Relaxed structures: CaIr2Sn2

Films of CaIr2Sn2 with (110) faces were cut to different thicknesses. Each has the bulk's composition, and bare surfaces. Indices refer to the conventional cell of the ordered crystal (Cmme). On the tetragonal axes of the simpler crystal in which Ca and Sn aren't told apart, (110) is of the type {100}. The in-plane lattice was held at the bulk's, and all atoms relaxed.

CaIr2Sn2 (P4/nmm), relaxed in PBEsol:
{"group": "P4/nmm", "origin": 2, "cell": {"a": 4.362, "c": 11.091}, "sites": [["Ca", "2c", 0.25, 0.25, 0.2373], ["Ir", "2a", 0.25, 0.75, 0], ["Ir", "2c", 0.25, 0.25, 0.6351], ["Sn", "2b", 0.25, 0.75, 0.5], ["Sn", "2c", 0.25, 0.25, 0.8692]]}

The (110) surface of CaIr2Sn2 (P4/nmm), 4.4 Å film, relaxed in r2SCAN:
10
Lattice="11.0605 0 0 0 4.4002 0 0 0 15.1833" pbc="T T F"
Sn 5.024 2.204 5.762
Ca 7.834 0.004 6.5
Sn 2.012 0.004 6.661
Ir 4.607 0.004 7.126
Ir 0.489 2.204 7.387
Ir 10.571 0.004 7.796
Ir 6.453 2.204 8.057
Sn 9.049 2.204 8.522
Ca 3.226 2.204 8.683
Sn 6.037 0.004 9.422

The (110) surface of CaIr2Sn2 (P4/nmm), 4.4 Å film, relaxed in PBEsol:
10
Lattice="11.0921 0 0 0 4.3619 0 0 0 15.1833" pbc="T T F"
Sn 4.979 2.185 5.757
Ca 7.834 0.004 6.501
Sn 2.027 0.004 6.701
Ir 4.632 0.004 7.162
Ir 0.506 2.185 7.4
Ir 10.586 0.004 7.783
Ir 6.46 2.185 8.021
Sn 9.065 2.185 8.482
Ca 3.258 2.185 8.682
Sn 6.113 0.004 9.427

The (110) surface of CaIr2Sn2 (P4/nmm), 6.5 Å film, relaxed in r2SCAN:
15
Lattice="11.0605 0 0 0 4.4002 0 0 0 17.3667" pbc="T T F"
Sn 1.353 0.006 6.254
Sn 5.403 2.206 6.345
Ir 3.97 0.006 6.492
Ca 8.952 0.006 6.483
Ir 0.149 2.206 6.919
Sn 5.356 0.006 8.683
Ir 10.933 0.006 8.683
Ca 2.662 2.206 8.683
Ir 6.787 2.206 8.683
Sn 9.347 2.206 8.683
Ir 0.149 2.206 10.448
Ir 3.97 0.006 10.875
Ca 8.952 0.006 10.884
Sn 5.403 2.206 11.022
Sn 1.353 0.006 11.112

The (110) surface of CaIr2Sn2 (P4/nmm), 6.5 Å film, relaxed in PBEsol:
15
Lattice="11.0921 0 0 0 4.3619 0 0 0 17.3667" pbc="T T F"
Sn 1.367 0.006 6.285
Sn 5.398 2.187 6.339
Ca 9.107 0.006 6.433
Ir 3.96 0.006 6.494
Ir 0.137 2.187 6.993
Sn 5.337 0.006 8.683
Ir 10.943 0.006 8.683
Ca 2.693 2.187 8.683
Ir 6.751 2.187 8.683
Sn 9.289 2.187 8.683
Ir 0.137 2.187 10.373
Ir 3.96 0.006 10.873
Ca 9.107 0.006 10.934
Sn 5.398 2.187 11.028
Sn 1.367 0.006 11.082

The (110) surface of CaIr2Sn2 (P4/nmm), 8.7 Å film, relaxed in r2SCAN:
20
Lattice="11.0605 0 0 0 4.4002 0 0 0 19.55" pbc="T T F"
Sn 1.643 0.007 6.021
Sn 5.67 2.207 6.198
Ir 4.241 0.007 6.344
Ca 8.448 0.007 6.915
Ir 0.327 2.207 6.945
Ir 0.116 0.007 8.255
Ca 2.868 2.207 8.364
Sn 5.488 0.007 8.638
Ir 7.03 2.207 8.617
Sn 9.66 2.207 9
Sn 1.401 0.007 10.55
Ir 4.031 0.007 10.933
Sn 5.572 2.207 10.912
Ca 8.192 0.007 11.186
Ir 10.945 2.207 11.295
Ir 10.734 0.007 12.605
Ca 2.613 2.207 12.635
Ir 6.819 2.207 13.206
Sn 5.391 0.007 13.352
Sn 9.417 2.207 13.529

The (110) surface of CaIr2Sn2 (P4/nmm), 8.7 Å film, relaxed in PBEsol:
20
Lattice="11.0921 0 0 0 4.3619 0 0 0 19.55" pbc="T T F"
Sn 1.62 0.007 6.054
Sn 5.655 2.188 6.222
Ir 4.21 0.007 6.372
Ca 8.457 0.007 6.95
Ir 0.299 2.188 6.972
Ir 0.089 0.007 8.294
Ca 2.86 2.188 8.362
Sn 5.488 0.007 8.643
Ir 7.042 2.188 8.613
Sn 9.656 2.188 9.011
Sn 1.436 0.007 10.539
Ir 4.05 0.007 10.937
Sn 5.604 2.188 10.907
Ca 8.232 0.007 11.188
Ir 11.003 2.188 11.256
Ir 10.793 0.007 12.578
Ca 2.635 2.188 12.6
Ir 6.882 2.188 13.178
Sn 5.437 0.007 13.328
Sn 9.472 2.188 13.496
